Relaxed structures: GaN

In GaN, a fraction x of the Ga atoms was replaced by B. Every composition used one cell of 8 atoms with 4 of these sites, and the atoms and the lattice relaxed.

GaN (F-43m), relaxed in PBEsol+D4 (our DFT code):
{"group": "F-43m", "cell": {"a": 4.473}, "sites": [["Ga", "4a", 0, 0, 0], ["N", "4d", 0.25, 0.25, 0.75]]}

GaN (F-43m), relaxed in B3LYP (our DFT code):
{"group": "F-43m", "cell": {"a": 4.538}, "sites": [["Ga", "4a", 0, 0, 0], ["N", "4d", 0.25, 0.25, 0.75]]}

Ga3BN4 (P-43m), relaxed in BEEF-vdW (VASP):
{"group": "P-43m", "cell": {"a": 4.329}, "sites": [["B", "1a", 0, 0, 0], ["Ga", "3c", 0, 0.5, 0.5], ["N", "4e", 0.2201, 0.2201, 0.7799]]}

Ga3BN4 (P-43m), relaxed in PBEsol+D4 (our DFT code):
{"group": "P-43m", "cell": {"a": 4.255}, "sites": [["B", "1a", 0, 0, 0], ["Ga", "3c", 0, 0.5, 0.5], ["N", "4e", 0.2206, 0.2206, 0.7794]]}

Ga3BN4 (P-43m), relaxed in r2SCAN+D3(BJ) (GPAW):
{"group": "P-43m", "cell": {"a": 4.301}, "sites": [["B", "1a", 0, 0, 0], ["Ga", "3c", 0, 0.5, 0.5], ["N", "4e", 0.2193, 0.2193, 0.7807]]}

Ga3BN4 (P-43m), relaxed in B3LYP (our DFT code):
{"group": "P-43m", "cell": {"a": 4.309}, "sites": [["B", "1a", 0, 0, 0], ["Ga", "3c", 0, 0.5, 0.5], ["N", "4e", 0.2213, 0.2213, 0.7786]]}

Ga3BN4 (P-43m), relaxed in LDA (CP2K):
{"group": "P-43m", "cell": {"a": 4.255}, "sites": [["B", "1a", 0, 0, 0], ["Ga", "3c", 0, 0.5, 0.5], ["N", "4e", 0.2204, 0.2204, 0.7796]]}

GaBN2 (P-4m2), relaxed in BEEF-vdW (VASP):
{"group": "P-4m2", "cell": {"a": 2.842, "c": 4.269}, "sites": [["B", "1a", 0, 0, 0], ["Ga", "1c", 0.5, 0.5, 0.5], ["N", "2g", 0, 0.5, 0.8016]]}

GaBN2 (P-4m2), relaxed in PBEsol+D4 (our DFT code):
{"group": "P-4m2", "cell": {"a": 2.804, "c": 4.211}, "sites": [["B", "1a", 0, 0, 0], ["Ga", "1c", 0.5, 0.5, 0.5], ["N", "2g", 0, 0.5, 0.8013]]}

GaBN2 (P-4m2), relaxed in r2SCAN+D3(BJ) (GPAW):
{"group": "P-4m2", "cell": {"a": 2.827, "c": 4.255}, "sites": [["B", "1a", 0, 0, 0], ["Ga", "1c", 0.5, 0.5, 0.5], ["N", "2g", 0, 0.5, 0.804]]}

GaBN2 (P-4m2), relaxed in B3LYP (our DFT code):
{"group": "P-4m2", "cell": {"a": 2.839, "c": 4.238}, "sites": [["B", "1a", 0, 0, 0], ["Ga", "1c", 0.5, 0.5, 0.5], ["N", "2g", 0, 0.5, 0.7997]]}

GaBN2 (P-4m2), relaxed in LDA (CP2K):
{"group": "P-4m2", "cell": {"a": 2.801, "c": 4.201}, "sites": [["B", "1a", 0, 0, 0], ["Ga", "1c", 0.5, 0.5, 0.5], ["N", "2g", 0, 0.5, 0.8017]]}

GaB3N4 (P-43m), relaxed in BEEF-vdW (VASP):
{"group": "P-43m", "cell": {"a": 3.88}, "sites": [["B", "3d", 0, 0, 0.5], ["Ga", "1b", 0.5, 0.5, 0.5], ["N", "4e", 0.2273, 0.2273, 0.2273]]}

GaB3N4 (P-43m), relaxed in PBEsol+D4 (our DFT code):
{"group": "P-43m", "cell": {"a": 3.836}, "sites": [["B", "3d", 0, 0, 0.5], ["Ga", "1b", 0.5, 0.5, 0.5], ["N", "4e", 0.2272, 0.2272, 0.2272]]}

GaB3N4 (P-43m), relaxed in r2SCAN+D3(BJ) (GPAW):
{"group": "P-43m", "cell": {"a": 3.867}, "sites": [["B", "3d", 0, 0, 0.5], ["Ga", "1b", 0.5, 0.5, 0.5], ["N", "4e", 0.2254, 0.2254, 0.2254]]}

GaB3N4 (P-43m), relaxed in B3LYP (our DFT code):
{"group": "P-43m", "cell": {"a": 3.869}, "sites": [["B", "3d", 0, 0, 0.5], ["Ga", "1b", 0.5, 0.5, 0.5], ["N", "4e", 0.2279, 0.2279, 0.2279]]}

GaB3N4 (P-43m), relaxed in LDA (CP2K):
{"group": "P-43m", "cell": {"a": 3.829}, "sites": [["B", "3d", 0, 0, 0.5], ["Ga", "1b", 0.5, 0.5, 0.5], ["N", "4e", 0.227, 0.227, 0.227]]}

BN (F-43m), relaxed in BEEF-vdW (VASP):
{"group": "F-43m", "cell": {"a": 3.626}, "sites": [["B", "4a", 0, 0, 0], ["N", "4d", 0.25, 0.25, 0.75]]}

BN (F-43m), relaxed in PBEsol+D4 (our DFT code):
{"group": "F-43m", "cell": {"a": 3.596}, "sites": [["B", "4a", 0, 0, 0], ["N", "4d", 0.25, 0.25, 0.75]]}

BN (F-43m), relaxed in B3LYP (our DFT code):
{"group": "F-43m", "cell": {"a": 3.617}, "sites": [["B", "4a", 0, 0, 0], ["N", "4d", 0.25, 0.25, 0.75]]}
